Relaxed structures: CoCu4Al7

In CoCu4Al7, every Al atom was replaced by Ti, In or Sn. Each began in the structure of CoCu4Al7, and the atoms and the lattice relaxed within its symmetry.

CoCu4Al7 (Cmm2), unstable to distortion according to a learned potential, relaxed in PBEsol (GPAW):
{"group": "Cmm2", "cell": {"a": 4.657, "b": 8.378, "c": 8.523}, "sites": [["Al", "2a", 0, 0, 0.1022], ["Al", "2a", 0, 0, 0.4318], ["Al", "2b", 0, 0.5, 0.89], ["Al", "4e", 0, 0.1605, 0.7356], ["Al", "4e", 0, 0.3425, 0.2522], ["Co", "2b", 0, 0.5, 0.6161], ["Cu", "4c", 0.25, 0.25, 0.4956], ["Cu", "4c", 0.25, 0.25, 0.9967]]}

CoCu4Ti7 (Cmm2), unstable to distortion according to a learned potential, relaxed in PBEsol (GPAW):
{"group": "Cmm2", "cell": {"a": 4.738, "b": 8.295, "c": 8.792}, "sites": [["Co", "2b", 0, 0.5, 0.6142], ["Cu", "4c", 0.25, 0.25, 0.5062], ["Cu", "4c", 0.25, 0.25, 0.9951], ["Ti", "2a", 0, 0, 0.1039], ["Ti", "2a", 0, 0, 0.4113], ["Ti", "2b", 0, 0.5, 0.8727], ["Ti", "4e", 0, 0.157, 0.7444], ["Ti", "4e", 0, 0.3392, 0.2533]]}

CoCu4In7 (Cmm2), spin-polarized, relaxed in PBEsol (GPAW):
{"group": "Cmm2", "cell": {"a": 5.152, "b": 9.582, "c": 8.815}, "sites": [["Co", "2b", 0, 0.5, 0.5122], ["Cu", "4c", 0.25, 0.25, 0.0128], ["Cu", "4c", 0.25, 0.25, 0.5113], ["In", "2a", 0, 0, 0.0907], ["In", "2a", 0, 0, 0.4505], ["In", "2b", 0, 0.5, 0.8607], ["In", "4e", 0, 0.1623, 0.7572], ["In", "4e", 0, 0.3443, 0.2618]]}

CoCu4Sn7 (Cmm2), relaxed in PBEsol (GPAW):
{"group": "Cmm2", "cell": {"a": 5.249, "b": 9.521, "c": 9.134}, "sites": [["Co", "2b", 0, 0.5, 0.4725], ["Cu", "4c", 0.25, 0.25, 0.0127], ["Cu", "4c", 0.25, 0.25, 0.5127], ["Sn", "2a", 0, 0, 0.1035], ["Sn", "2a", 0, 0, 0.4415], ["Sn", "2b", 0, 0.5, 0.8986], ["Sn", "4e", 0, 0.1613, 0.7565], ["Sn", "4e", 0, 0.335, 0.2601]]}

CoCu4Ti7 (Cmm2), held on the lattice of CoCu4Al7, relaxed in r2SCAN (VASP):
{"group": "Cmm2", "cell": {"a": 4.644, "b": 8.347, "c": 8.519}, "sites": [["Co", "2b", 0, 0.5, 0.6069], ["Cu", "4c", 0.25, 0.25, 0.5063], ["Cu", "4c", 0.25, 0.25, 0.996], ["Ti", "2a", 0, 0, 0.0998], ["Ti", "2a", 0, 0, 0.4141], ["Ti", "2b", 0, 0.5, 0.8769], ["Ti", "4e", 0, 0.1539, 0.7461], ["Ti", "4e", 0, 0.3431, 0.2528]]}

CoCu4Ti7 (Cmm2), held on the lattice of CoCu4Al7, relaxed in PBEsol (GPAW):
{"group": "Cmm2", "cell": {"a": 4.657, "b": 8.378, "c": 8.523}, "sites": [["Co", "2b", 0, 0.5, 0.6055], ["Cu", "4c", 0.25, 0.25, 0.5061], ["Cu", "4c", 0.25, 0.25, 0.9963], ["Ti", "2a", 0, 0, 0.1006], ["Ti", "2a", 0, 0, 0.4144], ["Ti", "2b", 0, 0.5, 0.8756], ["Ti", "4e", 0, 0.1542, 0.7462], ["Ti", "4e", 0, 0.3432, 0.2533]]}
